Crystal record: YVCoAu (Amm2)

The starting structure is that of ZrNi (Cmcm), with Ni replaced by equal parts of Co and Au and Zr replaced by equal parts of Y and V in one ordered arrangement.

How was it computed?
The geometry is from PBE (VASP, 500 eV cutoff) under symmetry constraints. Single-point runs followed with rSCAN (Quantum ESPRESSO). Values from the machine-learned potential SevenNet-0 follow a separate relaxation.

Computing times, on virtual CPUs of a shared server
Method | k-points | One run
PBE (VASP) | 9×13×13 | not given
rSCAN (Quantum ESPRESSO) | 9×13×13 | 14 min on 8 CPUs
SevenNet-0 | n/a | under 1 s on 1 CPU
One run is the wall time to compute the 4-atom cell from scratch, at fixed geometry with those k-points, plus any analysis of its bands, orbitals and charges, which differs between methods.

A machine-learned potential finds that this structure, once disturbed, distorts and gains at least 40 meV per atom. The density of states is a broadened average over interpolated bands, and can be 20% or more from the value at the Fermi level itself. The properties listed below are for a state with no moment on Co. The Fermi velocity is from interpolated bands, which at times puts it 10 to 20% too low. The k-mesh alone can make changes of about 3% in the density of states, so its trend here is hardly resolved.

What does the calculation predict?
Property | PBE | SevenNet-0 | rSCAN
Formation energy (eV/atom) | −0.055 | −0.041 | n/a
Volume per atom (Å³) | 19.24 | 19.13 | n/a
Density of states at E_F (states/eV per atom) | 0.71 | n/a | 0.64
Mean Fermi velocity (10⁵ m/s) | 2.3 | n/a | 2.6

It has no band gap in PBE, and the states at the Fermi level are mainly V d and Co d.

What is known of its stability?
At 0 K, SevenNet-0 finds it unstable, with imaginary vibration at the zone centre (down to 72i cm⁻¹).

Where are the atoms?
The crystal is orthorhombic (Amm2). Its primitive cell in POSCAR format:
YVCoAu
1.0
4.4272 0 0
0 1.6321 5.3254
0 -1.6321 5.3254
V Co Y Au
1 1 1 1
Direct
0 0.3989 0.3989
0 0.0442 0.0442
0.5 0.6455 0.6455
0.5 0.9113 0.9113